NaInAs (C2/m)

This crystal was derived from NaInSb (P1) by replacing Sb by As.

How was it computed?
Structure relaxed by PBEsol in the program GPAW. Relaxed separately: the machine-learned potential PET-MAD-S 1.6.

Computing times, on virtual CPUs of a shared Intel Xeon server
Method | k-points | One run
PBEsol (GPAW) | 10×7×6 | 4.2 min on 4 CPUs
TM (VASP) | 10×7×6 | not given
HSE06 (VASP) | 8×6×6 | not given
PET-MAD-S 1.6 | n/a | under 1 s on 1 CPU
One run is the wall time to compute the 6-atom cell from scratch, at fixed geometry with those k-points, plus any analysis of its bands, orbitals and charges, which differs between methods. HSE06 (VASP) takes its exact exchange from every second k-point along each axis.

The density of states is a broadened average over interpolated bands, and can be 20% or more from the value at the Fermi level itself.

Where are the atoms?
{"space_group": "C2/m (No. 12)", "abc_angstrom": [10.877, 4.113, 7.621], "angles": [90, 120.11, 90], "sites": [["Na", "4i", 0.0744, 0, 0.3654], ["In", "4i", 0.6467, 0, 0.0554], ["As", "4i", 0.3143, 0, 0.2767]]}

What is known of its stability?
At 0 K, PET-MAD-S 1.6 finds no imaginary vibration in a supercell of 24 atoms.

What does the calculation predict?
Property | Method and value
Formation energy (eV/atom) | PBEsol gives −0.325, PET-MAD-S 1.6 gives −0.494
Volume per atom (Å³) | PBEsol gives 24.57, PET-MAD-S 1.6 gives 25.00
Bulk modulus (GPa) | PET-MAD-S 1.6 gives 33
Density of states at E_F (states/eV per atom) | PBEsol gives 0.10

It has no band gap in PBEsol. r2SCAN in the program VASP has no result, as its relaxation didn't settle in 14 steps. r2SCAN in the program GPAW has no result, as it relaxes the parent to another structure.